Relaxed structures: GeSiO4

Films of GeSiO4 with (100) faces were cut to different thicknesses. Each has the bulk's composition, and bare surfaces. Indices refer to the conventional cell of the ordered crystal (Cmmm). On the tetragonal axes of the simpler crystal in which Si and Ge aren't told apart, (100) is of the type {110}. The in-plane lattice was held at the bulk's, and all atoms relaxed.

The (100) surface of GeSiO4 (Cmmm), 6.1 Å film, relaxed in PBEsol (VASP):
12
Lattice="2.785 0 0 0 6.1292 0 0 0 18.4873" pbc="T T F"
O 0 0 6.338
Ge 1.393 0 7.426
O 1.393 1.968 7.64
O 1.393 4.161 7.64
Si 0 3.065 7.979
O 0 0 8.843
O 0 3.065 9.644
Si 0 0 10.509
O 1.393 1.096 10.847
O 1.393 5.033 10.847
Ge 1.393 3.065 11.062
O 0 3.065 12.15

The (100) surface of GeSiO4 (Cmmm), 9.1 Å film, relaxed in PBEsol (VASP):
18
Lattice="2.785 0 0 0 6.1292 0 0 0 21.5138" pbc="T T F"
O 0 0 6.468
Ge 1.393 0 7.574
O 1.393 1.979 7.588
O 1.393 4.151 7.588
Si 0 3.065 7.833
O 0 0 8.965
O 0 3.065 9.529
Si 0 0 10.757
O 1.393 1.172 10.757
Ge 1.393 3.065 10.757
O 1.393 4.957 10.757
O 0 3.065 11.985
O 0 0 12.549
Si 0 3.065 13.68
Ge 1.393 0 13.94
O 1.393 1.979 13.926
O 1.393 4.151 13.926
O 0 0 15.046
